Relaxed structures: BaPb3

Films of BaPb3 with (0001) faces were cut to different thicknesses. Each has the bulk's composition, and bare surfaces. The in-plane lattice was held at the bulk's, and all atoms relaxed.

The (0001) surface of BaPb3 (R-3m), 14.3 Å film, relaxed in PBEsol (Quantum ESPRESSO):
20
Lattice="7.2454 0 0 -3.6227 6.2747 0 0 0 24.5234" pbc="T T F"
Ba 3.623 2.092 6.644
Pb 0 2.329 6.701
Pb -1.605 5.11 6.701
Pb 1.605 5.11 6.701
Ba 0 0 9.436
Pb -1.647 3.232 9.426
Pb 1.647 3.232 9.426
Pb 0 6.085 9.426
Pb 0 2.092 12.262
Ba 3.623 2.092 12.262
Pb -1.811 5.229 12.262
Pb 1.811 5.229 12.262
Pb 1.647 0.951 15.097
Pb 5.598 0.951 15.097
Ba 0 4.183 15.087
Pb 3.623 4.373 15.097
Pb 0 1.854 17.822
Pb -2.017 5.348 17.822
Pb 2.017 5.348 17.822
Ba 3.623 2.092 17.88
